Computed properties of Cs2TaBiS6 (Fm-3m)

This crystal was modelled from K2TaNbO6 (Pmm2; itself made from KNbO3 by substitution) by replacing O by S, then relaxing it anew from a structure of space group Fm-3m, then replacing K by Cs, then replacing Nb by Bi.

How was it computed?
PBE: plane-wave DFT (GPAW), gave the structure
PET-OMAD-S: machine-learned potential, relaxed for itself
RPBE: plane-wave DFT (VASP), relaxed for itself

Computing times, on virtual CPUs of a shared server
Method | k-points | One run
PBE (GPAW) | 5×5×5 | 1.7 min on 2 CPUs
RPBE (VASP) | 5×5×5 | not given
r2SCAN (VASP) | 5×5×5 | not given
PET-OMAD-S | n/a | under 1 s on 1 CPU
One run is the wall time to compute the 10-atom cell from scratch, at fixed geometry with those k-points, plus any analysis of its bands, orbitals and charges, which differs between methods.

A machine-learned potential finds that this structure, once disturbed, distorts and gains at least 193 meV per atom. The density of states is a broadened average over interpolated bands, and can be 20% or more from the value at the Fermi level itself. The formation energy's elemental references include the S8 molecule.

What does the calculation predict?
Formation energy (eV/atom): PBE gives −0.652, PET-OMAD-S gives −0.668, RPBE gives −0.548
Volume per atom (Å³): PBE gives 28.74, PET-OMAD-S gives 27.14, RPBE gives 29.85
Bulk modulus (GPa): PET-OMAD-S gives 49
Density of states at E_F (states/eV per atom): PBE gives 0.80, RPBE gives 0.83

It has no band gap in PBE, and the states at the Fermi level are mainly S p.

What is known of its stability?
At 0 K, PET-OMAD-S finds it unstable, with imaginary vibration at the zone centre (down to 75i cm⁻¹).

Where are the atoms?
{"space_group": "Fm-3m (No. 225)", "abc_angstrom": [10.475, 10.475, 10.475], "angles": [90, 90, 90], "sites": [["S", "24e", 0, 0, 0.2674], ["Cs", "8c", 0.25, 0.25, 0.25], ["Bi", "4a", 0, 0, 0], ["Ta", "4b", 0, 0, 0.5]]}